Crystal record: Cu2Al2S3Te (C2)

The starting structure is a calculated one from the Open Quantum Materials Database.

The geometry is from r2SCAN (our DFT code, 500 eV cutoff) under symmetry constraints. Single-point runs followed with the hybrid HSE06 (VASP) and LDA+SOC (GPAW). Values from PBEsol (our DFT code) follow a separate relaxation.

Computing times, on virtual CPUs of a shared AMD EPYC server
Method | k-points | One run
r2SCAN (our DFT code) | 5×5×5 | 59 s on 1 CPU
PBEsol (our DFT code) | 5×5×5 | 39 s on 1 CPU
LDA+SOC (GPAW) | 5×5×5 | not given
mBJ (VASP) | 5×5×5 | not given
MVS (VASP) | 5×5×5 | not given
HSE06 (VASP) | 3×3×3 | not given
DSH (VASP) | 3×3×3 | not given
One run is the wall time to compute the 8-atom cell from scratch, at fixed geometry with those k-points, plus any analysis of its bands, orbitals and charges, which differs between methods. One run of DSH (VASP) leaves out the run for its permittivity.

The formation energy's elemental references include the S8 molecule.

The crystal is monoclinic (C2). Its primitive cell in fractional coordinates:
a, b, c = 6.629, 6.629, 5.486 Å; α, β, γ = 113.61°, 113.61°, 48.79°
Al 0.5876 0.6767 0.4006
Al 0.3233 0.4124 0.5994
S 0.2269 0.7731 0.5
S 0.971 0.529 0.7402
S 0.471 0.029 0.2598
Cu 0.1367 0.1379 0.8612
Cu 0.8621 0.8633 0.1388
Te 0.7337 0.2663 0

Al has 3 S at 2.27 to 2.30 and 1 Te at 2.57 Å; Cu has 3 S at 2.31 to 2.34 and 1 Te at 2.56 Å.

Band gap (eV): r2SCAN gives 1.62, HSE06 gives 2.40, PBEsol gives 1.14, LDA+SOC gives 1.13
Formation energy (eV/atom): r2SCAN gives −0.805, PBEsol gives −0.666
Volume per atom (Å³): r2SCAN gives 20.36, PBEsol gives 19.96
Mean static permittivity: r2SCAN gives 8.8
Bulk modulus (GPa): PBEsol gives 80
Harmonic-mean electron mass (m_e): r2SCAN gives 0.271, PBEsol gives 0.219, LDA+SOC gives 0.203

In r2SCAN the gap is direct; the valence edge is mainly Cu d and S p.

At 0 K, r2SCAN finds no imaginary vibration at the zone centre.